Relaxed structures: Ga4AlP4As

One point defect at a time was put into Ga4AlP4As: Al-on-P antisite (next to 2 Al and 2 Ga); Al-on-As antisite; Ga interstitial. The perfect cell has 50 atoms. Its lattice was held, and the atoms relaxed.

Ga4AlP4As (I-4m2), relaxed in r2SCAN:
{"group": "I-4m2", "cell": {"a": 3.891, "c": 27.461}, "sites": [["Al", "2b", 0, 0, 0.5], ["As", "2d", 0, 0.5, 0.75], ["Ga", "4e", 0, 0, 0.0988], ["Ga", "4e", 0, 0, 0.3027], ["P", "4f", 0, 0.5, 0.1481], ["P", "4f", 0, 0.5, 0.5494]]}

Ga4AlP4As (I-4m2), relaxed in PBEsol:
{"group": "I-4m2", "cell": {"a": 3.885, "c": 27.393}, "sites": [["Al", "2b", 0, 0, 0.5], ["As", "2d", 0, 0.5, 0.75], ["Ga", "4e", 0, 0, 0.0988], ["Ga", "4e", 0, 0, 0.3028], ["P", "4f", 0, 0.5, 0.148], ["P", "4f", 0, 0.5, 0.5494]]}

A neutral Al-on-P antisite (next to 2 Al and 2 Ga) in Ga4AlP4As (I-4m2), 50-atom cell, spin-polarized, relaxed in r2SCAN:
50
Lattice="-3.8915 -7.7829 0 7.7829 -3.8915 0 -5.8372 -1.9457 13.7306" pbc="T T T"
Al 5.851 -5.858 0.014
Al -1.946 -5.837 0.02
Al 1.932 -1.924 0.014
P -2.041 -7.774 1.364
Al 1.946 -7.783 1.439
P -1.85 -3.9 1.364
P 1.97 -3.86 1.379
P 5.813 -3.923 1.379
Ga -3.932 -7.775 2.743
Ga -0.121 -7.783 2.705
Ga 4.013 -7.783 2.705
Ga 0.04 -3.899 2.743
Ga 3.891 -3.891 2.749
P -0.028 -9.724 4.087
P -3.873 -5.831 4.089
P -0.018 -5.843 4.089
P 3.919 -5.842 4.087
P 0 -1.946 4.085
Ga -1.954 -9.74 5.441
Ga 1.942 -9.711 5.405
Ga 1.949 -5.855 5.405
Ga -1.946 -5.837 5.447
Ga -1.938 -1.935 5.441
As -5.833 -7.763 6.866
As -1.944 -7.789 6.881
As 1.946 -7.783 6.871
As -1.948 -3.886 6.881
As 1.941 -3.912 6.866
Ga 0 -11.674 8.302
Ga -3.894 -7.779 8.311
Ga 0.001 -7.782 8.313
Ga -3.893 -3.893 8.313
Ga 0.003 -3.895 8.311
P -3.891 -9.729 9.655
P -0.011 -9.729 9.652
P -3.902 -5.84 9.66
P 0.011 -5.835 9.66
P -3.881 -1.946 9.652
Ga -5.83 -9.729 11.003
Ga -1.953 -9.728 11.003
Ga -5.855 -5.828 11.001
Ga -1.946 -5.837 10.985
Ga 1.964 -5.847 11.001
P -1.923 -11.678 12.352
P -5.86 -7.779 12.352
P -1.916 -7.777 12.352
P -5.837 -3.891 12.369
P -1.976 -3.898 12.352
Al -3.896 -11.833 13.622
Al -3.887 -7.625 13.622

A neutral Al-on-P antisite (next to 2 Al and 2 Ga) in Ga4AlP4As (I-4m2), 50-atom cell, spin-polarized, relaxed in PBEsol:
50
Lattice="-3.8846 -7.7692 0 7.7692 -3.8846 0 -5.8269 -1.9423 13.6965" pbc="T T T"
Al -1.942 -5.827 0.02
Al 5.839 -5.847 0.014
Al 1.93 -1.922 0.014
P -2.038 -7.761 1.365
Al 1.942 -7.769 1.424
P -1.847 -3.893 1.365
P 1.968 -3.856 1.376
P 5.801 -3.913 1.376
Ga -3.93 -7.761 2.735
Ga -0.12 -7.771 2.7
Ga 4.005 -7.767 2.7
Ga 0.045 -3.893 2.735
Ga 3.885 -3.885 2.74
P -0.027 -9.707 4.075
P -3.867 -5.82 4.076
P -0.018 -5.834 4.076
P 3.912 -5.832 4.075
P 0 -1.942 4.072
Ga -1.951 -9.723 5.425
Ga 1.939 -9.692 5.387
Ga -1.942 -5.827 5.431
Ga 1.946 -5.846 5.387
Ga -1.933 -1.931 5.425
As -5.822 -7.747 6.848
As 1.937 -3.907 6.848
As -1.94 -7.775 6.863
As 1.942 -7.769 6.854
As -1.945 -3.878 6.863
Ga 0 -11.654 8.284
Ga -3.887 -7.766 8.295
Ga 0.002 -7.767 8.297
Ga -3.887 -3.887 8.297
Ga 0.003 -3.888 8.295
P -3.885 -9.712 9.633
P -0.012 -9.712 9.629
P -3.897 -5.83 9.639
P 0.012 -5.824 9.639
P -3.873 -1.942 9.629
Ga -5.82 -9.712 10.978
Ga -1.95 -9.711 10.978
Ga -5.847 -5.818 10.975
Ga -1.942 -5.827 10.958
Ga 1.962 -5.836 10.975
P -1.918 -11.658 12.318
P -5.851 -7.765 12.318
P -1.912 -7.762 12.318
P -5.827 -3.885 12.337
P -1.973 -3.892 12.318
Al -3.889 -11.797 13.593
Al -3.88 -7.627 13.593

A neutral Al-on-As antisite in Ga4AlP4As (I-4m2), 50-atom cell, spin-polarized, relaxed in r2SCAN:
{"group": "I-4", "cell": {"a": 8.702, "c": 27.461}, "sites": [["Al", "2b", 0, 0, 0.5], ["Al", "2c", 0, 0.5, 0.25], ["Al", "8g", 0.0996, 0.3007, 0.0005], ["As", "8g", 0.1065, 0.8021, 0.7506], ["Ga", "4e", 0, 0, 0.0969], ["Ga", "4e", 0, 0, 0.3025], ["Ga", "8g", 0.098, 0.3013, 0.5982], ["Ga", "8g", 0.0984, 0.3035, 0.1929], ["Ga", "8g", 0.0985, 0.298, 0.8025], ["Ga", "8g", 0.1009, 0.298, 0.4017], ["P", "4f", 0, 0.5, 0.0499], ["P", "4f", 0, 0.5, 0.6485], ["P", "8g", 0.1, 0.799, 0.5486], ["P", "8g", 0.1003, 0.804, 0.3533], ["P", "8g", 0.1004, 0.7986, 0.9513], ["P", "8g", 0.1015, 0.8033, 0.1464]]}

A neutral Al-on-As antisite in Ga4AlP4As (I-4m2), 50-atom cell, spin-polarized, relaxed in PBEsol:
{"group": "I-4", "cell": {"a": 8.686, "c": 27.393}, "sites": [["Al", "2b", 0, 0, 0.5], ["Al", "2c", 0, 0.5, 0.25], ["Al", "8g", 0.0995, 0.3008, 0.0006], ["As", "8g", 0.1067, 0.8023, 0.7506], ["Ga", "4e", 0, 0, 0.0968], ["Ga", "4e", 0, 0, 0.3025], ["Ga", "8g", 0.0978, 0.3014, 0.5981], ["Ga", "8g", 0.0981, 0.304, 0.1929], ["Ga", "8g", 0.0986, 0.2979, 0.8026], ["Ga", "8g", 0.101, 0.2979, 0.4016], ["P", "4f", 0, 0.5, 0.0502], ["P", "4f", 0, 0.5, 0.6486], ["P", "8g", 0.1002, 0.7989, 0.5486], ["P", "8g", 0.1005, 0.7984, 0.9512], ["P", "8g", 0.1005, 0.8041, 0.3533], ["P", "8g", 0.1014, 0.8036, 0.1464]]}

A neutral Ga interstitial in Ga4AlP4As (I-4m2), 50-atom cell, relaxed in r2SCAN:
{"group": "I-4", "cell": {"a": 8.702, "c": 27.461}, "sites": [["Al", "2b", 0, 0, 0.5], ["Al", "8g", 0.1008, 0.2999, 0.9999], ["As", "2c", 0, 0.5, 0.25], ["As", "8g", 0.1018, 0.8049, 0.75], ["Ga", "2d", 0, 0.5, 0.75], ["Ga", "4e", 0, 0, 0.0963], ["Ga", "4e", 0, 0, 0.3047], ["Ga", "8g", 0.0969, 0.3, 0.4029], ["Ga", "8g", 0.0999, 0.3003, 0.5982], ["Ga", "8g", 0.1028, 0.304, 0.1963], ["Ga", "8g", 0.1082, 0.2836, 0.8068], ["P", "4f", 0, 0.5, 0.0481], ["P", "4f", 0, 0.5, 0.6479], ["P", "8g", 0.0895, 0.7943, 0.1447], ["P", "8g", 0.0997, 0.7986, 0.9514], ["P", "8g", 0.0998, 0.8002, 0.5491], ["P", "8g", 0.0998, 0.8011, 0.3528]]}

A neutral Ga interstitial in Ga4AlP4As (I-4m2), 50-atom cell, relaxed in PBEsol:
{"group": "I-4", "cell": {"a": 8.686, "c": 27.393}, "sites": [["Al", "2b", 0, 0, 0.5], ["Al", "8g", 0.101, 0.2998, 0.9999], ["As", "2c", 0, 0.5, 0.25], ["As", "8g", 0.1013, 0.8041, 0.75], ["Ga", "2d", 0, 0.5, 0.75], ["Ga", "4e", 0, 0, 0.096], ["Ga", "4e", 0, 0, 0.3047], ["Ga", "8g", 0.0965, 0.2999, 0.403], ["Ga", "8g", 0.0996, 0.3008, 0.5984], ["Ga", "8g", 0.1034, 0.3039, 0.1963], ["Ga", "8g", 0.1091, 0.2822, 0.8071], ["P", "4f", 0, 0.5, 0.0481], ["P", "4f", 0, 0.5, 0.6485], ["P", "8g", 0.0881, 0.7936, 0.1443], ["P", "8g", 0.0996, 0.8001, 0.5492], ["P", "8g", 0.0996, 0.7981, 0.9513], ["P", "8g", 0.0997, 0.8012, 0.3529]]}
